Relaxed structures: Zn8SSeTe6

One point defect at a time was put into Zn8SSeTe6: Zn vacancy (next to 1 S, 1 Se and 2 Te); Te-on-Zn antisite (next to 1 S and 3 Te); Te vacancy (site 1 of 3). The perfect cell has 32 atoms. Its lattice was held, and the atoms relaxed.

Zn8SSeTe6 (Pmm2), relaxed in r2SCAN:
{"group": "Pmm2", "cell": {"a": 8.457, "b": 8.465, "c": 5.938}, "sites": [["S", "1c", 0.5, 0, 0.7495], ["Se", "1a", 0, 0, 0.7521], ["Te", "1b", 0, 0.5, 0.749], ["Te", "1d", 0.5, 0.5, 0.7476], ["Te", "4i", 0.2524, 0.2402, 0.2495], ["Zn", "2e", 0.2586, 0, 0.9671], ["Zn", "2f", 0.2515, 0.5, 0.01], ["Zn", "2g", 0, 0.2349, 0.5072], ["Zn", "2h", 0.5, 0.2288, 0.5176]]}

Zn8SSeTe6 (Pmm2), relaxed in PBEsol:
{"group": "Pmm2", "cell": {"a": 8.394, "b": 8.402, "c": 5.893}, "sites": [["S", "1c", 0.5, 0, 0.7497], ["Se", "1a", 0, 0, 0.7528], ["Te", "1b", 0, 0.5, 0.7487], ["Te", "1d", 0.5, 0.5, 0.747], ["Te", "4i", 0.2525, 0.2401, 0.2495], ["Zn", "2e", 0.2589, 0, 0.9665], ["Zn", "2f", 0.2515, 0.5, 0.0103], ["Zn", "2g", 0, 0.2349, 0.5072], ["Zn", "2h", 0.5, 0.2286, 0.5179]]}

Zn8SSeTe6 (Pmm2), relaxed in r2SCAN+D3(BJ):
{"group": "Pmm2", "cell": {"a": 8.407, "b": 8.415, "c": 5.901}, "sites": [["S", "1c", 0.5, 0, 0.7497], ["Se", "1a", 0, 0, 0.7525], ["Te", "1b", 0, 0.5, 0.7488], ["Te", "1d", 0.5, 0.5, 0.7473], ["Te", "4i", 0.2524, 0.24, 0.2495], ["Zn", "2e", 0.2586, 0, 0.9664], ["Zn", "2f", 0.2514, 0.5, 0.0104], ["Zn", "2g", 0, 0.2349, 0.5073], ["Zn", "2h", 0.5, 0.2288, 0.5178]]}

A neutral Zn vacancy (next to 1 S, 1 Se and 2 Te) in Zn8SSeTe6 (Pmm2), 32-atom cell, relaxed in r2SCAN:
31
Lattice="-8.4567 0 -5.9379 8.4567 0 -5.9379 0 -8.4647 -5.9379" pbc="T T T"
Zn -0.059 -6.476 -14.832
Te -0.015 -4.232 -13.366
Zn 2.127 -4.235 -11.812
Zn -2.122 -4.166 -11.747
Te 6.336 -6.588 -10.472
Te -2.121 -1.877 -10.472
Te -6.338 -6.43 -10.41
Te -2.133 -6.418 -10.353
Te 2.15 -6.433 -10.398
Te 2.119 -2.035 -10.41
Zn -0.059 -1.989 -8.894
Zn -4.269 -6.581 -8.76
Zn 0.034 -6.529 -8.814
Zn 4.302 -6.532 -8.833
Zn -4.155 -1.933 -8.833
Zn 4.188 -1.883 -8.76
Te -4.207 -4.234 -7.438
Te -0.015 -4.233 -7.428
Te 4.25 -4.23 -7.438
S -4.182 0 -7.433
Se -0.045 0 -7.416
S 4.091 0 -7.436
Zn -6.244 0 -6.213
Zn 2.151 0 -6.195
Zn -2.184 0 -6.115
Zn 2.127 -4.23 -5.874
Zn -2.122 -4.299 -5.809
Te 2.15 -2.032 -4.46
Te -2.133 -2.046 -4.415
Zn 0.034 -1.935 -2.876
Se 0.074 0 -1.422

A neutral Zn vacancy (next to 1 S, 1 Se and 2 Te) in Zn8SSeTe6 (Pmm2), 32-atom cell, relaxed in PBEsol:
31
Lattice="-8.3935 0 -5.8926 8.3935 0 -5.8926 0 -8.4018 -5.8926" pbc="T T T"
Zn -0.069 -6.427 -14.726
Te -0.019 -4.202 -13.268
Zn 2.112 -4.204 -11.725
Zn -2.106 -4.122 -11.65
Te 6.289 -6.583 -10.425
Te -2.105 -1.819 -10.425
Te -6.289 -6.385 -10.328
Te -2.117 -6.365 -10.271
Te 2.134 -6.388 -10.314
Te 2.104 -2.017 -10.328
Zn 4.281 -6.486 -8.771
Zn -0.069 -1.975 -8.834
Zn -4.112 -1.916 -8.771
Zn -4.236 -6.534 -8.687
Zn 0.032 -6.485 -8.74
Zn 4.158 -1.868 -8.687
Te -4.17 -4.2 -7.387
Te -0.019 -4.2 -7.375
Te 4.223 -4.201 -7.387
S -4.151 0 -7.377
Se -0.045 0 -7.359
S 4.088 0 -7.353
Zn -6.197 0 -6.169
Zn -2.17 0 -6.064
Zn 2.135 0 -6.149
Zn -2.106 -4.279 -5.757
Zn 2.112 -4.198 -5.832
Te -2.117 -2.037 -4.378
Te 2.134 -2.014 -4.421
Zn 0.032 -1.916 -2.847
Se 0.043 0 -1.378

A neutral Zn vacancy (next to 1 S, 1 Se and 2 Te) in Zn8SSeTe6 (Pmm2), 32-atom cell, relaxed in r2SCAN+D3(BJ):
31
Lattice="-8.4066 0 -5.901 8.4066 0 -5.901 0 -8.4152 -5.901" pbc="T T T"
Zn -0.063 -6.441 -14.747
Te -0.017 -4.21 -13.288
Zn 2.114 -4.21 -11.739
Zn -2.109 -4.137 -11.672
Te 6.297 -6.572 -10.429
Te -2.109 -1.843 -10.429
Te -6.296 -6.394 -10.342
Te -2.12 -6.379 -10.289
Te 2.134 -6.397 -10.33
Te 2.11 -2.021 -10.342
Zn 0.029 -6.495 -8.752
Zn 4.281 -6.496 -8.784
Zn -0.063 -1.975 -8.846
Zn -4.126 -1.919 -8.784
Zn -4.237 -6.544 -8.698
Zn 4.169 -1.871 -8.698
Te -4.18 -4.205 -7.396
Te -0.017 -4.205 -7.387
Te 4.227 -4.21 -7.396
S -4.16 0 -7.387
Se -0.042 0 -7.369
S 4.095 0 -7.368
Zn -6.213 0 -6.175
Zn 2.144 0 -6.156
Zn -2.172 0 -6.078
Zn -2.109 -4.278 -5.771
Zn 2.114 -4.205 -5.838
Te -2.12 -2.036 -4.388
Te 2.134 -2.018 -4.429
Zn 0.029 -1.92 -2.851
Se 0.046 0 -1.391

A neutral Te-on-Zn antisite (next to 1 S and 3 Te) in Zn8SSeTe6 (Pmm2), 32-atom cell, relaxed in r2SCAN:
32
Lattice="-8.4567 0 -5.9379 8.4567 0 -5.9379 0 -8.4647 -5.9379" pbc="T T T"
Zn 0 -6.474 -14.757
Te -0.004 -4.203 -13.414
S -4.228 -7.851 -13.11
Zn -6.342 -8.39 -12.088
Zn -2.115 -8.39 -12.088
Zn -2.126 -4.229 -11.877
Zn 2.058 -4.3 -11.805
Te -2.158 -2.066 -10.452
Te 2.15 -2.033 -10.484
Te 2.083 -6.488 -10.397
Te 6.373 -6.488 -10.397
Te -6.382 -6.395 -10.392
Te -2.075 -6.395 -10.392
Zn -4.228 -6.726 -8.971
Zn -0.019 -1.986 -8.973
Zn 4.228 -6.334 -8.928
Zn 4.228 -1.934 -8.869
Zn 0 -6.474 -8.819
Te -4.228 -1.932 -7.937
Te 0.004 -4.203 -7.477
Te 4.228 -4.148 -7.483
S 4.228 -0.054 -7.469
Se 0.023 -0.036 -7.452
Te -4.228 -4.7 -7.289
Zn 2.196 -0.047 -6.174
Zn 6.261 -0.047 -6.174
Zn -2.058 -4.3 -5.867
Zn 2.126 -4.229 -5.939
Te 2.158 -2.066 -4.514
Te -2.15 -2.033 -4.546
Zn 0.019 -1.986 -3.035
Se -0.023 -0.036 -1.514

A neutral Te-on-Zn antisite (next to 1 S and 3 Te) in Zn8SSeTe6 (Pmm2), 32-atom cell, relaxed in PBEsol:
32
Lattice="-8.3935 0 -5.8926 8.3935 0 -5.8926 0 -8.4018 -5.8926" pbc="T T T"
Zn 0.001 -6.428 -14.63
Te -0.016 -4.164 -13.311
S -4.197 -7.734 -13
Zn -6.294 -8.339 -12.02
Zn -2.1 -8.339 -12.02
Zn -2.118 -4.193 -11.77
Zn 2.049 -4.269 -11.733
Te 2.144 -2.021 -10.42
Te -6.343 -6.36 -10.32
Te -2.051 -6.36 -10.32
Te 2.057 -6.439 -10.327
Te 6.336 -6.439 -10.327
Te -2.181 -2.053 -10.329
Zn -4.197 -6.687 -8.919
Zn 4.197 -6.269 -8.89
Zn -0.014 -1.976 -8.922
Zn 4.197 -1.914 -8.799
Zn -0.001 -6.428 -8.738
Te -4.197 -1.879 -7.815
Te 0.016 -4.164 -7.418
Te 4.197 -4.113 -7.427
Se 0.035 -0.052 -7.393
S 4.197 -0.052 -7.406
Te -4.197 -4.67 -7.257
Zn 2.19 -0.061 -6.116
Zn 6.204 -0.061 -6.116
Zn 2.118 -4.193 -5.877
Zn -2.049 -4.269 -5.84
Te -2.144 -2.021 -4.527
Te 2.181 -2.053 -4.436
Zn 0.014 -1.976 -3.029
Se -0.035 -0.052 -1.5

A neutral Te-on-Zn antisite (next to 1 S and 3 Te) in Zn8SSeTe6 (Pmm2), 32-atom cell, relaxed in r2SCAN+D3(BJ):
32
Lattice="-8.4066 0 -5.901 8.4066 0 -5.901 0 -8.4152 -5.901" pbc="T T T"
Zn 0 -6.435 -14.654
Te -0.007 -4.173 -13.329
S -4.203 -7.782 -13.028
Zn -6.305 -8.344 -12.024
Zn -2.102 -8.344 -12.024
Zn -2.118 -4.204 -11.797
Zn 2.05 -4.275 -11.735
Te -2.164 -2.055 -10.372
Te 2.139 -2.02 -10.422
Te 2.065 -6.453 -10.335
Te 6.341 -6.453 -10.335
Te -6.35 -6.362 -10.33
Te -2.056 -6.362 -10.33
Zn -4.203 -6.696 -8.928
Zn 4.203 -6.288 -8.888
Zn -0.02 -1.976 -8.923
Zn 0 -6.435 -8.753
Zn 4.203 -1.92 -8.814
Te -4.203 -1.91 -7.864
Te 0.007 -4.173 -7.428
Te 4.203 -4.12 -7.441
S 4.203 -0.053 -7.42
Se 0.028 -0.042 -7.403
Te -4.203 -4.68 -7.257
Zn 2.187 -0.051 -6.134
Zn 6.22 -0.051 -6.134
Zn 2.118 -4.204 -5.896
Zn -2.05 -4.275 -5.834
Te 2.164 -2.055 -4.471
Te -2.139 -2.02 -4.521
Zn 0.02 -1.976 -3.022
Se -0.028 -0.042 -1.502

A neutral Te vacancy (site 1 of 3) in Zn8SSeTe6 (Pmm2), 32-atom cell, relaxed in r2SCAN:
31
Lattice="-8.4567 0 -5.9379 8.4567 0 -5.9379 0 -8.4647 -5.9379" pbc="T T T"
Zn 0.033 -6.533 -14.699
S 4.201 -8.45 -13.394
S -4.198 -8.423 -13.288
Te 0.01 -4.253 -13.327
Zn 6.262 -8.148 -12.358
Zn -2.017 -8.436 -12.062
Zn 2.076 -8.398 -12.093
Zn 2.175 -4.203 -11.835
Zn -1.904 -3.827 -11.409
Te 6.344 -6.506 -10.35
Te -6.344 -6.387 -10.396
Te -2.081 -6.377 -10.411
Te 2.17 -6.393 -10.354
Te 2.034 -2.061 -10.344
Zn -0.592 -2.649 -9.683
Zn -4.202 -6.537 -8.9
Zn 0.01 -6.488 -8.826
Zn 4.189 -1.994 -8.789
Zn 4.249 -6.451 -8.718
Zn -4.546 -1.916 -8.5
Te 0.03 -4.222 -7.464
Se 0.003 -0.137 -7.515
Te -4.143 -4.255 -7.439
Te 4.439 -4.155 -7.26
Zn -6.256 -0.016 -6.03
Zn 2.189 -4.208 -5.939
Zn -2.033 -4.264 -5.85
Te -2.147 -2.041 -4.454
Te 2.174 -2.005 -4.472
Zn -0.003 -2.073 -2.935
Se 0.012 -0.062 -1.469

A neutral Te vacancy (site 1 of 3) in Zn8SSeTe6 (Pmm2), 32-atom cell, relaxed in PBEsol:
31
Lattice="-8.3935 0 -5.8926 8.3935 0 -5.8926 0 -8.4018 -5.8926" pbc="T T T"
Zn 0.02 -6.493 -14.587
S 4.164 -8.398 -13.296
S -4.165 -8.358 -13.191
Te -0.011 -4.229 -13.205
Zn 6.214 -8.104 -12.249
Zn -2.018 -8.368 -11.989
Zn 2.059 -8.36 -12.028
Zn 2.158 -4.177 -11.749
Zn -1.872 -3.737 -11.261
Te 2.144 -6.361 -10.291
Te 6.291 -6.441 -10.272
Te -6.302 -6.341 -10.312
Te -2.062 -6.308 -10.348
Te 2.02 -2.052 -10.261
Zn -0.581 -2.515 -9.527
Zn -4.164 -6.497 -8.834
Zn 0.004 -6.449 -8.763
Zn 4.21 -6.398 -8.653
Zn 4.159 -1.993 -8.715
Zn -4.489 -1.908 -8.458
Se -0.02 -0.196 -7.508
Te -4.108 -4.232 -7.386
Te 0.038 -4.191 -7.416
Te 4.432 -4.129 -7.189
Zn -6.204 -0.02 -5.989
Zn 2.182 -4.184 -5.9
Zn -2.012 -4.222 -5.81
Te -2.134 -2.014 -4.423
Te 2.15 -1.998 -4.446
Zn -0.004 -2.07 -2.911
Se 0.018 -0.071 -1.455

A neutral Te vacancy (site 1 of 3) in Zn8SSeTe6 (Pmm2), 32-atom cell, relaxed in r2SCAN+D3(BJ):
31
Lattice="-8.4066 0 -5.901 8.4066 0 -5.901 0 -8.4152 -5.901" pbc="T T T"
Zn 0.022 -6.498 -14.607
S 4.176 -8.412 -13.312
S -4.171 -8.376 -13.213
Te -0.01 -4.231 -13.227
Zn 6.227 -8.139 -12.261
Zn -2.022 -8.382 -12
Zn 2.061 -8.374 -12.043
Zn 2.16 -4.185 -11.765
Zn -1.887 -3.728 -11.278
Te -2.065 -6.318 -10.361
Te 6.301 -6.472 -10.288
Te -6.31 -6.354 -10.328
Te 2.152 -6.372 -10.304
Te 2.021 -2.054 -10.28
Zn -0.595 -2.508 -9.543
Zn -4.169 -6.506 -8.847
Zn 0.006 -6.456 -8.776
Zn 4.219 -6.406 -8.664
Zn 4.162 -1.994 -8.734
Zn -4.475 -1.913 -8.477
Se -0.02 -0.179 -7.505
Te -4.115 -4.236 -7.397
Te 0.032 -4.195 -7.425
Te 4.426 -4.131 -7.206
Zn -6.217 -0.021 -6
Zn 2.178 -4.19 -5.908
Zn -2.017 -4.24 -5.813
Te 2.167 -2.001 -4.45
Te -2.134 -2.023 -4.429
Zn 0.003 -2.072 -2.919
Se 0.015 -0.071 -1.458
